Relaxed structures: Ge5Si2C

One point defect at a time was put into strained Ge5Si2C: Ge-on-C antisite; Si vacancy (next to 4 Ge); C-on-Si antisite (next to 4 Ge). The perfect cell has 32 atoms. Its lattice was held, and the atoms relaxed.

Ge5Si2C (P3m1), under -0.5% of biaxial strain in the (0001) plane (on the ordered crystal's own axes), relaxed in LDA (GPAW):
{"group": "P3m1", "cell": {"a": 3.736, "c": 12.382}, "sites": [["C", "1a", 0, 0, 0.5845], ["Ge", "1a", 0, 0, 0.9038], ["Ge", "1b", "1/3", "2/3", 0.6303], ["Ge", "1b", "1/3", "2/3", 0.8275], ["Ge", "1c", "2/3", "1/3", 0.1653], ["Ge", "1c", "2/3", "1/3", 0.3609], ["Si", "1a", 0, 0, 0.0947], ["Si", "1a", 0, 0, 0.4329]]}

A neutral Ge-on-C antisite in Ge5Si2C (P3m1), under -0.5% of biaxial strain in the (0001) plane (on the ordered crystal's own axes), 32-atom cell, relaxed in LDA (GPAW):
{"group": "P3m1", "cell": {"a": 7.473, "c": 12.382}, "sites": [["C", "3d", 0.5109, 0.0218, 0.5858], ["Ge", "1a", 0, 0, 0.5905], ["Ge", "1a", 0, 0, 0.8995], ["Ge", "1b", "1/3", "2/3", 0.6272], ["Ge", "1b", "1/3", "2/3", 0.8253], ["Ge", "1c", "2/3", "1/3", 0.1618], ["Ge", "1c", "2/3", "1/3", 0.356], ["Ge", "3d", 0.0043, 0.5021, 0.907], ["Ge", "3d", 0.1676, 0.3353, 0.1645], ["Ge", "3d", 0.1721, 0.3442, 0.359], ["Ge", "3d", 0.342, 0.171, 0.8311], ["Ge", "3d", 0.3713, 0.1856, 0.6367], ["Si", "1a", 0, 0, 0.0933], ["Si", "1a", 0, 0, 0.4054], ["Si", "3d", 0.0019, 0.5009, 0.0949], ["Si", "3d", 0.5032, 0.0065, 0.4345]]}

A neutral Si vacancy (next to 4 Ge) in Ge5Si2C (P3m1), under -0.5% of biaxial strain in the (0001) plane (on the ordered crystal's own axes), 32-atom cell, relaxed in LDA (GPAW):
{"group": "P3m1", "cell": {"a": 7.473, "c": 12.382}, "sites": [["C", "1a", 0, 0, 0.5835], ["C", "3d", 0.0033, 0.5017, 0.5828], ["Ge", "1a", 0, 0, 0.9455], ["Ge", "1b", "1/3", "2/3", 0.6315], ["Ge", "1b", "1/3", "2/3", 0.8294], ["Ge", "1c", "2/3", "1/3", 0.1598], ["Ge", "1c", "2/3", "1/3", 0.3564], ["Ge", "3d", 0.1457, 0.2914, 0.1571], ["Ge", "3d", 0.1663, 0.3327, 0.3541], ["Ge", "3d", 0.3093, 0.1546, 0.8316], ["Ge", "3d", 0.3295, 0.1648, 0.6328], ["Ge", "3d", 0.5034, 0.0068, 0.9035], ["Si", "1a", 0, 0, 0.4328], ["Si", "3d", 0.0006, 0.5003, 0.4312], ["Si", "3d", 0.0068, 0.5034, 0.0956]]}

A neutral C-on-Si antisite (next to 4 Ge) in Ge5Si2C (P3m1), under -0.5% of biaxial strain in the (0001) plane (on the ordered crystal's own axes), 32-atom cell, relaxed in LDA (GPAW):
{"group": "P3m1", "cell": {"a": 7.473, "c": 12.382}, "sites": [["C", "1a", 0, 0, 0.0987], ["C", "1a", 0, 0, 0.5844], ["C", "3d", 0.007, 0.5035, 0.5836], ["Ge", "1a", 0, 0, 0.9324], ["Ge", "1b", "1/3", "2/3", 0.6304], ["Ge", "1b", "1/3", "2/3", 0.8281], ["Ge", "1c", "2/3", "1/3", 0.1647], ["Ge", "1c", "2/3", "1/3", 0.361], ["Ge", "3d", 0.1505, 0.3009, 0.1563], ["Ge", "3d", 0.1644, 0.3288, 0.3556], ["Ge", "3d", 0.3203, 0.1602, 0.8333], ["Ge", "3d", 0.3253, 0.1627, 0.6322], ["Ge", "3d", 0.5012, 0.0024, 0.9032], ["Si", "1a", 0, 0, 0.4331], ["Si", "3d", 0.0022, 0.5011, 0.4307], ["Si", "3d", 0.5001, 0.0002, 0.094]]}
